Relaxed structures: MgGa2GeN4

In MgGa2GeN4, every Ga atom was replaced by Al or In. Each began in the structure of MgGa2GeN4, and the atoms and the lattice relaxed within its symmetry.

MgGa2GeN4 (I-4), relaxed in r2SCAN (VASP):
{"group": "I-4", "cell": {"a": 4.506, "c": 9.097}, "sites": [["Ga", "2a", 0, 0, 0], ["Ga", "2c", 0, 0.5, 0.25], ["Ge", "2d", 0, 0.5, 0.75], ["Mg", "2b", 0, 0, 0.5], ["N", "8g", 0.2321, 0.7507, 0.8684]]}

MgGa2GeN4 (I-4), relaxed in r2SCAN+rVV10 (VASP):
{"group": "I-4", "cell": {"a": 4.506, "c": 9.088}, "sites": [["Ga", "2a", 0, 0, 0], ["Ga", "2c", 0, 0.5, 0.25], ["Ge", "2d", 0, 0.5, 0.75], ["Mg", "2b", 0, 0, 0.5], ["N", "8g", 0.2333, 0.7518, 0.8689]]}

MgGa2GeN4 (I-4), relaxed in AM05 (SIESTA):
{"group": "I-4", "cell": {"a": 4.526, "c": 9.143}, "sites": [["Ga", "2a", 0, 0, 0], ["Ga", "2c", 0, 0.5, 0.25], ["Ge", "2d", 0, 0.5, 0.75], ["Mg", "2b", 0, 0, 0.5], ["N", "8g", 0.2327, 0.7523, 0.8688]]}

MgAl2GeN4 (I-4), relaxed in r2SCAN (VASP):
{"group": "I-4", "cell": {"a": 4.445, "c": 8.911}, "sites": [["Al", "2a", 0, 0, 0], ["Al", "2c", 0, 0.5, 0.25], ["Ge", "2d", 0, 0.5, 0.75], ["Mg", "2b", 0, 0, 0.5], ["N", "8g", 0.2324, 0.7637, 0.8685]]}

MgAl2GeN4 (I-4), relaxed in AM05 (SIESTA):
{"group": "I-4", "cell": {"a": 4.472, "c": 8.971}, "sites": [["Al", "2a", 0, 0, 0], ["Al", "2c", 0, 0.5, 0.25], ["Ge", "2d", 0, 0.5, 0.75], ["Mg", "2b", 0, 0, 0.5], ["N", "8g", 0.2327, 0.7641, 0.8687]]}

MgIn2GeN4 (I-4), relaxed in r2SCAN (VASP):
{"group": "I-4", "cell": {"a": 4.767, "c": 9.537}, "sites": [["Ge", "2d", 0, 0.5, 0.75], ["In", "2a", 0, 0, 0], ["In", "2c", 0, 0.5, 0.25], ["Mg", "2b", 0, 0, 0.5], ["N", "8g", 0.216, 0.269, 0.6322]]}

MgIn2GeN4 (I-4), relaxed in r2SCAN+rVV10 (VASP):
{"group": "I-4", "cell": {"a": 4.762, "c": 9.534}, "sites": [["Ge", "2d", 0, 0.5, 0.75], ["In", "2a", 0, 0, 0], ["In", "2c", 0, 0.5, 0.25], ["Mg", "2b", 0, 0, 0.5], ["N", "8g", 0.2168, 0.2677, 0.6317]]}

MgIn2GeN4 (I-4), relaxed in AM05 (SIESTA):
{"group": "I-4", "cell": {"a": 4.79, "c": 9.618}, "sites": [["Ge", "2d", 0, 0.5, 0.75], ["In", "2a", 0, 0, 0], ["In", "2c", 0, 0.5, 0.25], ["Mg", "2b", 0, 0, 0.5], ["N", "8g", 0.2177, 0.2685, 0.6319]]}

MgIn2GeN4 (I-4), held on the lattice of MgGa2GeN4, relaxed in r2SCAN (VASP):
{"group": "I-4", "cell": {"a": 4.506, "c": 9.097}, "sites": [["Ge", "2d", 0, 0.5, 0.75], ["In", "2a", 0, 0, 0], ["In", "2c", 0, 0.5, 0.25], ["Mg", "2b", 0, 0, 0.5], ["N", "8g", 0.213, 0.2641, 0.6306]]}

MgIn2GeN4 (I-4), held on the lattice of MgGa2GeN4, relaxed in PBEsol (Quantum ESPRESSO):
{"group": "I-4", "cell": {"a": 4.504, "c": 9.098}, "sites": [["Ge", "2d", 0, 0.5, 0.75], ["In", "2a", 0, 0, 0], ["In", "2c", 0, 0.5, 0.25], ["Mg", "2b", 0, 0, 0.5], ["N", "8g", 0.2138, 0.2641, 0.6306]]}

MgIn2GeN4 (I-4), held on the lattice of MgGa2GeN4, relaxed in AM05 (SIESTA):
{"group": "I-4", "cell": {"a": 4.526, "c": 9.143}, "sites": [["Ge", "2d", 0, 0.5, 0.75], ["In", "2a", 0, 0, 0], ["In", "2c", 0, 0.5, 0.25], ["Mg", "2b", 0, 0, 0.5], ["N", "8g", 0.2144, 0.2636, 0.6302]]}
